Relaxed structures: HfZrGe2S8

The amount of N in HfZrGe2S8 was varied, by putting it in place of one S atom in cells of 24 and 12 atoms. In each cell the atoms and the lattice relaxed.

N substituting for S in HfZrGe2S8 (P422), 6.25% N, relaxed in PBEsol (Quantum ESPRESSO):
24
Lattice="5.4138 0.0213 6.2091 -5.5715 6.3478 0.1649 -5.4417 -6.2287 0.0031" pbc="T T T"
Ge -2.694 -2.974 0.102
Ge -2.9 3.28 0.152
S -1.375 1.974 1.218
S -4.273 -1.865 1.274
S -6.827 1.979 1.32
S -4.319 4.499 1.399
S -1.275 -1.253 1.873
S -4.161 -4.97 1.979
S -4.271 1.29 2.007
S -6.903 -1.088 2.055
Ge -2.78 -0.04 3.076
Hf -0.088 3.134 3.166
Ge -2.545 -6.016 3.335
Hf -0.202 -3.435 3.335
N -1.208 -5.062 4.254
S -1.394 1.239 4.327
S -4.28 -1.129 4.389
S 1.284 -1.139 4.371
S 1.306 1.949 5.037
S -1.375 -1.899 5.062
S -1.369 4.409 5.101
S -4.129 2.034 5.166
Zr -0.171 -6.006 5.95
Zr -0.102 0.075 6.249

N substituting for S in HfZrGe2S8 (P422), 12.5% N, relaxed in PBEsol (Quantum ESPRESSO):
12
Lattice="5.4693 -0.0083 -0.1777 -0.0117 6.2183 0.2857 -0.2021 0.283 6.1967" pbc="T T T"
S 3.998 1.954 1.089
S 1.171 4.395 1.491
S 1.134 1.227 1.97
S 4.028 5.077 1.99
Ge 2.93 0.284 3.149
Hf 5.145 2.892 3.178
N 4.138 1.307 4.123
S 1.226 5.243 4.532
S 1.395 2.041 4.978
S 4.19 4.45 5.083
Zr 5.14 0.449 5.81
Ge 2.317 3.697 6.169
